Relaxed structures: MgZnO2

One point defect at a time was put into MgZnO2: O vacancy (next to 1 Mg and 3 Zn); Zn vacancy (site 1 of 2); Cu interstitial. The perfect cell has 32 atoms. Its lattice was held, and the atoms relaxed.

A neutral O vacancy (next to 1 Mg and 3 Zn) in MgZnO2 (P3m1), 32-atom cell, relaxed in PBE (VASP):
{"group": "P3m1", "cell": {"a": 6.595, "c": 10.435}, "sites": [["Mg", "1a", 0, 0, 0.7394], ["Mg", "1b", "1/3", "2/3", 0.4976], ["Mg", "3d", 0.0005, 0.5002, 0.7492], ["Mg", "3d", 0.335, 0.1675, 0.4974], ["O", "1a", 0, 0, 0.4477], ["O", "1b", "1/3", "2/3", 0.1933], ["O", "1b", "1/3", "2/3", 0.6902], ["O", "3d", 0.3314, 0.1657, 0.1919], ["O", "3d", 0.3335, 0.1667, 0.6905], ["O", "3d", 0.5001, 0.0002, 0.4444], ["O", "3d", 0.5015, 0.0031, 0.9409], ["Zn", "1a", 0, 0, 0.2535], ["Zn", "1b", "1/3", "2/3", 0.9995], ["Zn", "3d", 0.3079, 0.154, 0.9969], ["Zn", "3d", 0.5004, 0.0008, 0.2497]]}

A neutral Zn vacancy (site 1 of 2) in MgZnO2 (P3m1), 32-atom cell, spin-polarized, relaxed in PBE (VASP):
{"group": "P3m1", "cell": {"a": 6.595, "c": 10.435}, "sites": [["Mg", "1b", "1/3", "2/3", 0.7352], ["Mg", "1c", "2/3", "1/3", 0.4981], ["Mg", "3d", 0.1655, 0.331, 0.4973], ["Mg", "3d", 0.3336, 0.1668, 0.7468], ["O", "1b", "1/3", "2/3", 0.4761], ["O", "1b", "1/3", "2/3", 0.9333], ["O", "1c", "2/3", "1/3", 0.1926], ["O", "1c", "2/3", "1/3", 0.6895], ["O", "3d", 0.1535, 0.307, 0.1877], ["O", "3d", 0.164, 0.328, 0.6906], ["O", "3d", 0.3339, 0.167, 0.9387], ["O", "3d", 0.334, 0.167, 0.4434], ["Zn", "1c", "2/3", "1/3", 0.9981], ["Zn", "3d", 0.1687, 0.3373, 0.9995], ["Zn", "3d", 0.3347, 0.1673, 0.252]]}

A neutral Cu interstitial in MgZnO2 (P3m1), 32-atom cell, relaxed in PBE (VASP):
33
Lattice="6.5953 0 0 -3.2976 5.7117 0 0 0 10.4355" pbc="T T T"
Zn 1.671 0.98 0.039
Zn 0.035 3.813 0.039
Zn 3.336 3.83 0.033
Cu 4.173 0.506 1.006
O 1.589 0.92 2.073
O -0.057 3.772 2.073
O 3.287 3.801 2.051
Zn 1.627 2.843 2.637
O 4.846 0.894 2.689
Zn 4.904 2.872 2.749
Zn 3.291 5.667 2.749
Zn -0.287 5.546 2.976
O 1.661 2.863 4.645
O 0.046 0.003 4.813
O -1.623 2.894 4.813
O -0.034 5.692 4.909
Mg 4.957 0.958 5.127
Mg 3.286 3.801 5.203
Mg 1.651 1.014 5.282
Mg 0.055 3.779 5.282
O 1.714 1.012 7.237
O 0.085 3.834 7.237
O 3.276 3.795 7.163
O 5.026 0.998 7.305
Mg -1.624 2.979 7.622
Mg -3.178 5.672 7.622
Mg 3.332 0.02 7.729
Mg 1.687 2.878 7.872
Zn 5.292 1.152 9.549
O -1.597 3.045 9.64
O -3.108 5.662 9.64
O 3.408 0.064 9.762
O 1.683 2.876 9.855
